Relaxed structures: PtSi4P4

In PtSi4P4, one Si atom in 16 (site 4 of 4) was replaced by B, Ga or Ge. All runs used one cell of 36 atoms, in which the atoms and the lattice relaxed.

PtSi4P4 (P1), relaxed in CAM-B3LYP (our DFT code):
36
Lattice="4.2835 4.7424 5.8216 -5.974 4.7463 5.854 4.5797 -6.1428 5.836" pbc="T T T"
Si -2.079 1.743 2.272
Si 0.693 -0.4 3.807
P -0.94 1.138 4.07
Si 2.888 -2.578 4.855
Si 0.175 2.866 4.856
Pt 1.843 -0.722 5.83
Pt -0.869 4.722 5.831
Pt 4.259 4.72 5.815
P 3.958 -3.876 6.418
P 1.245 1.568 6.419
Si 5.3 -2.079 7.062
Si -2.541 3.366 7.079
Si 2.588 3.364 7.063
P 3.55 -0.707 7.605
P -4.291 4.738 7.622
P 0.838 4.736 7.606
Si -0.212 1.044 8.109
Si 4.917 1.042 8.093
Si -2.924 6.488 8.11
P 1.17 -2.793 9.012
P 6.299 -2.795 8.996
P 3.586 2.649 8.997
P -1.543 2.651 9.013
Si 2.56 -1.099 9.644
Si -0.152 4.345 9.645
P 0.927 0.439 9.907
P 6.056 0.437 9.891
P -1.785 5.883 9.908
Si 2.042 2.166 10.693
Si -0.67 7.61 10.694
Pt 0.998 4.023 11.668
P 3.112 0.869 12.256
P 0.4 6.312 12.257
Si 4.455 2.665 12.9
P 2.705 4.037 13.443
Si 1.715 3.646 15.482

B substituting for Si (site 4 of 4) in PtSi4P4 (P1), 1 in 16, relaxed in r2SCAN (our DFT code):
36
Lattice="4.26 4.7421 5.7718 -5.8739 4.7665 5.7385 4.5744 -6.0907 5.7299" pbc="T T T"
Si -2.097 1.714 2.268
Si 0.685 -0.378 3.751
P -0.996 1.112 4.11
Si 2.922 -2.55 4.763
Si 0.189 2.872 4.798
Pt 1.919 -0.653 5.733
Pt 4.211 4.706 5.767
Pt -0.799 4.759 5.786
P 3.971 -3.846 6.336
P 1.324 1.61 6.326
Si -2.427 3.42 6.961
Si 2.554 3.453 6.989
P 3.601 -0.679 7.465
P -4.205 4.775 7.455
P 0.757 4.712 7.679
Si -0.164 1.123 7.988
Si 4.932 1.081 7.973
Si -2.788 6.468 8.012
P 6.293 -2.773 8.826
P 1.189 -2.722 8.838
P 3.585 2.667 8.86
P -1.371 2.813 8.914
B -0.19 4.353 9.435
Si 2.592 -1.064 9.499
P 0.91 0.425 9.804
P 6 0.459 9.814
P -1.624 5.733 9.77
Si 2.039 2.188 10.504
Si -0.66 7.583 10.53
Pt 1.044 4.123 11.344
P 0.518 6.367 12.045
P 3.202 0.961 12.054
Si -0.513 2.728 12.595
Si 4.509 2.779 12.669
P 2.722 4.14 13.174
Si 1.766 3.698 15.215

B substituting for Si (site 4 of 4) in PtSi4P4 (P1), 1 in 16, relaxed in PBEsol (our DFT code):
36
Lattice="4.257 4.7328 5.7237 -5.8241 4.746 5.6662 4.5578 -6.0631 5.6792" pbc="T T T"
Si -2.083 1.694 2.244
Si 0.676 -0.365 3.717
P -1.056 1.068 4.133
Si 2.906 -2.555 4.717
Si 0.177 2.851 4.739
Pt 1.968 -0.611 5.662
Pt 4.232 4.722 5.712
P 3.98 -3.826 6.291
P 1.358 1.619 6.255
Si -2.366 3.42 6.869
Si 2.569 3.473 6.902
P 3.613 -0.679 7.383
P -4.168 4.755 7.357
P 0.753 4.698 7.612
Si -0.135 1.118 7.902
Si 4.935 1.076 7.906
Si -2.743 6.436 7.924
P 6.272 -2.758 8.739
P 1.196 -2.705 8.742
P 3.59 2.663 8.77
P -1.329 2.805 8.831
Si 2.599 -1.05 9.407
B -0.163 4.338 9.353
P -1.625 5.671 9.715
P 0.871 0.394 9.761
P 5.931 0.434 9.791
Si 2.045 2.172 10.389
Si -0.64 7.552 10.415
Pt 1.12 4.159 11.198
Pt 3.811 -1.29 11.405
P 3.237 0.975 11.936
P 0.573 6.36 11.923
Si -0.432 2.731 12.413
Si 4.548 2.803 12.512
P 2.739 4.142 13.023
Si 1.786 3.698 15.058

B substituting for Si (site 4 of 4) in PtSi4P4 (P1), 1 in 16, relaxed in HSE06 (our DFT code):
36
Lattice="4.2423 4.7199 5.7444 -5.8594 4.7444 5.7185 4.5558 -6.0822 5.7188" pbc="T T T"
Si -2.094 1.7 2.262
Si 0.688 -0.378 3.742
P -1.003 1.097 4.106
Si 2.91 -2.546 4.75
Si 0.182 2.859 4.777
Pt 1.915 -0.652 5.721
Pt 4.198 4.692 5.743
Pt -0.794 4.745 5.767
P 3.95 -3.845 6.32
P 1.312 1.596 6.301
Si -2.424 3.394 6.941
Si 2.534 3.435 6.963
P 3.581 -0.691 7.438
P -4.204 4.747 7.426
P 0.738 4.686 7.65
Si 4.91 1.062 7.942
Si -0.172 1.106 7.955
Si -2.785 6.43 7.978
P 6.272 -2.78 8.801
P 1.181 -2.727 8.817
P 3.572 2.647 8.828
P -1.367 2.793 8.89
B -0.188 4.326 9.405
Si 2.586 -1.074 9.472
P -1.624 5.695 9.735
P 0.897 0.402 9.77
P 5.972 0.439 9.782
Si 2.023 2.167 10.46
Si -0.666 7.55 10.486
Pt 1.047 4.107 11.301
P 3.177 0.94 12.01
P 0.504 6.331 11.998
Si -0.521 2.697 12.554
Si 4.481 2.749 12.624
P 2.693 4.108 13.121
Si 1.756 3.669 15.163

Ga substituting for Si (site 4 of 4) in PtSi4P4 (P1), 1 in 16, relaxed in r2SCAN (our DFT code):
36
Lattice="4.2997 4.7575 5.8402 -5.9068 4.7803 5.7908 4.6145 -6.1323 5.8172" pbc="T T T"
Si -2.034 1.755 2.223
Si 0.699 -0.405 3.781
P -0.973 1.107 4.081
Si 2.891 -2.599 4.824
Si 0.176 2.847 4.846
Pt 1.898 -0.692 5.795
P 4.056 -3.821 6.384
P 1.317 1.592 6.4
Si 5.373 -2.001 7.022
Si -2.446 3.414 6.996
Si 2.678 3.411 6.993
P -4.198 4.798 7.544
P 0.924 4.779 7.516
P 3.588 -0.665 7.556
Si -0.152 1.069 8.092
Si 4.976 1.07 8.078
Si -2.851 6.553 8.092
P 1.23 -2.785 8.945
P -1.519 2.648 8.926
P 6.305 -2.763 8.97
P 3.616 2.665 8.956
Si 2.599 -1.079 9.603
Ga -0.086 4.373 9.635
P 0.945 0.449 9.931
P 6.021 0.409 9.942
P -1.844 5.927 9.952
Si 2.092 2.206 10.682
Si -0.64 7.633 10.657
Pt 3.806 -1.373 11.608
Pt -1.262 -1.324 11.602
Pt 1.151 4.074 11.736
P 3.231 0.906 12.209
P 0.531 6.372 12.184
Si 4.578 2.709 12.842
P 2.832 4.063 13.427
Si 1.802 3.689 15.445

Ga substituting for Si (site 4 of 4) in PtSi4P4 (P1), 1 in 16, relaxed in PBEsol (our DFT code):
36
Lattice="4.2898 4.7394 5.8071 -5.8607 4.761 5.735 4.6017 -6.102 5.7802" pbc="T T T"
Si -2.01 1.741 2.202
Si 0.696 -0.398 3.754
P -1.016 1.068 4.099
Si 2.873 -2.595 4.789
Si 0.172 2.822 4.808
Pt 1.932 -0.659 5.748
P 4.069 -3.793 6.339
P 1.344 1.59 6.355
Si -2.392 3.418 6.91
Si 2.71 3.409 6.913
P 3.582 -0.659 7.495
P -4.157 4.781 7.469
P 0.935 4.753 7.453
Si -0.126 1.062 8.033
Si 4.974 1.067 8.024
Si -2.809 6.525 8.031
P 1.239 -2.775 8.877
P 6.283 -2.749 8.913
P -1.495 2.64 8.851
P 3.609 2.653 8.892
Si 2.6 -1.066 9.536
Ga -0.075 4.369 9.565
P 0.907 0.418 9.913
P 5.956 0.385 9.926
P -1.877 5.874 9.935
Si 2.094 2.19 10.602
Si -0.63 7.596 10.569
Pt -1.195 -1.28 11.501
Pt 3.844 -1.336 11.521
Pt 1.206 4.096 11.637
P 3.261 0.91 12.119
P 0.575 6.359 12.085
Si 4.611 2.712 12.728
Si -0.475 2.789 12.689
P 2.849 4.044 13.324
Si 1.821 3.684 15.335

Ga substituting for Si (site 4 of 4) in PtSi4P4 (P1), 1 in 16, relaxed in HSE06 (our DFT code):
36
Lattice="4.2866 4.7358 5.8148 -5.8907 4.757 5.7683 4.5987 -6.1264 5.8111" pbc="T T T"
Si -2.026 1.742 2.209
Si 0.705 -0.41 3.77
P -0.976 1.085 4.066
Si 2.881 -2.597 4.811
Si 0.168 2.83 4.827
Pt 1.894 -0.695 5.783
P 4.041 -3.82 6.367
P 1.307 1.573 6.374
Si 5.354 -2.009 7.005
Si -2.443 3.388 6.972
Si 2.669 3.382 6.962
P 3.568 -0.678 7.533
P -4.19 4.772 7.514
P 0.919 4.751 7.479
Si 4.958 1.048 8.05
Si -0.152 1.048 8.067
Si -2.846 6.521 8.057
P 1.228 -2.795 8.929
P -1.516 2.623 8.897
P 3.605 2.644 8.923
P 6.283 -2.769 8.951
Si 2.596 -1.089 9.579
Ga -0.079 4.351 9.606
P 0.938 0.428 9.906
P 5.995 0.393 9.917
P -1.849 5.896 9.919
Si 2.084 2.185 10.649
Si -0.641 7.597 10.612
Pt 3.802 -1.379 11.581
Pt -1.253 -1.331 11.575
Pt 1.155 4.054 11.705
P 0.521 6.335 12.138
P 3.214 0.881 12.172
Si 4.559 2.673 12.805
P 2.82 4.025 13.388
Si 1.795 3.657 15.401

Ge substituting for Si (site 4 of 4) in PtSi4P4 (P1), 1 in 16, relaxed in r2SCAN (our DFT code):
36
Lattice="4.2802 4.7467 5.8349 -5.9466 4.7581 5.8443 4.5834 -6.1269 5.8266" pbc="T T T"
Si -2.043 1.759 2.24
Si 0.691 -0.401 3.808
P -0.976 1.114 4.088
Si 2.879 -2.574 4.847
Si 0.161 2.855 4.851
Pt 1.851 -0.71 5.837
Pt -0.856 4.726 5.838
Pt 4.273 4.735 5.844
P 4.012 -3.85 6.39
P 1.278 1.575 6.405
Si 5.325 -2.03 7.036
Si -2.506 3.403 7.042
Si 2.629 3.384 7.026
P 0.874 4.763 7.536
P 3.547 -0.687 7.593
P -4.269 4.761 7.611
Si -0.183 1.058 8.101
Si 4.929 1.059 8.095
Si -2.903 6.52 8.105
P 1.182 -2.782 8.989
P 6.275 -2.771 8.99
P -1.563 2.635 8.981
P 3.576 2.657 8.997
Si 2.562 -1.079 9.64
Ge -0.132 4.368 9.645
P 6.013 0.429 9.937
P 0.908 0.45 9.948
P -1.858 5.915 9.97
Si 2.064 2.181 10.715
Si -0.654 7.624 10.693
Pt 1.065 4.043 11.745
P 3.167 0.879 12.25
P 0.456 6.334 12.254
Si 4.497 2.696 12.875
P 2.735 4.046 13.452
Si 1.732 3.67 15.493

Ge substituting for Si (site 4 of 4) in PtSi4P4 (P1), 1 in 16, relaxed in PBEsol (VASP):
36
Lattice="4.294 4.7433 5.7799 -5.8834 4.7257 5.7522 4.565 -6.1065 5.783" pbc="T T T"
Si -2.016 1.738 2.206
Si 0.683 -0.401 3.769
P -1.019 1.077 4.099
Si 2.866 -2.58 4.799
Si 0.177 2.827 4.789
Pt 1.897 -0.673 5.771
P 4.029 -3.822 6.34
P 1.326 1.581 6.343
Si -2.429 3.396 6.912
Si 2.69 3.39 6.911
P 0.914 4.743 7.436
P 3.551 -0.682 7.509
P -4.208 4.729 7.494
Si -0.145 1.038 8.01
Si 4.941 1.056 8.017
Si -2.837 6.478 8.002
P 1.195 -2.785 8.886
P 6.266 -2.758 8.907
P -1.523 2.614 8.86
P 3.593 2.653 8.896
Si 2.563 -1.082 9.544
Ge -0.102 4.348 9.535
P 0.878 0.413 9.9
P 5.961 0.41 9.904
P -1.864 5.861 9.914
Si 2.089 2.157 10.592
Si -0.605 7.58 10.557
Pt -1.286 -1.354 11.537
Pt 3.781 -1.368 11.542
Pt 1.147 4.061 11.603
P 3.22 0.883 12.125
P 0.538 6.321 12.11
Si -0.532 2.726 12.697
Si 4.564 2.702 12.704
P 2.785 4.027 13.299
Si 1.775 3.651 15.324
